Relaxed structures: InP

A uniaxial stress strained InP along [001]. Positive strain is tensile. The atoms and the rest of the lattice relaxed, so that the only stress is the imposed one.

InP (F-43m), +0.8% uniaxial strain along [001], relaxed in PBEsol (Quantum ESPRESSO):
{"group": "I-4m2", "cell": {"a": 4.147, "c": 5.928}, "sites": [["In", "2a", 0, 0, 0], ["P", "2d", 0, 0.5, 0.75]]}

InP (F-43m), +1.6% uniaxial strain along [001], relaxed in PBEsol (Quantum ESPRESSO):
{"group": "I-4m2", "cell": {"a": 4.135, "c": 5.975}, "sites": [["In", "2a", 0, 0, 0], ["P", "2d", 0, 0.5, 0.75]]}

InP (F-43m), +2.4% uniaxial strain along [001], relaxed in PBEsol (Quantum ESPRESSO):
{"group": "I-4m2", "cell": {"a": 4.124, "c": 6.022}, "sites": [["In", "2a", 0, 0, 0], ["P", "2d", 0, 0.5, 0.75]]}

InP (F-43m), +2.4% uniaxial strain along [001], other dimensions held, relaxed in PBEsol (Quantum ESPRESSO):
{"group": "I-4m2", "cell": {"a": 4.159, "c": 6.022}, "sites": [["In", "2a", 0, 0, 0], ["P", "2d", 0, 0.5, 0.75]]}
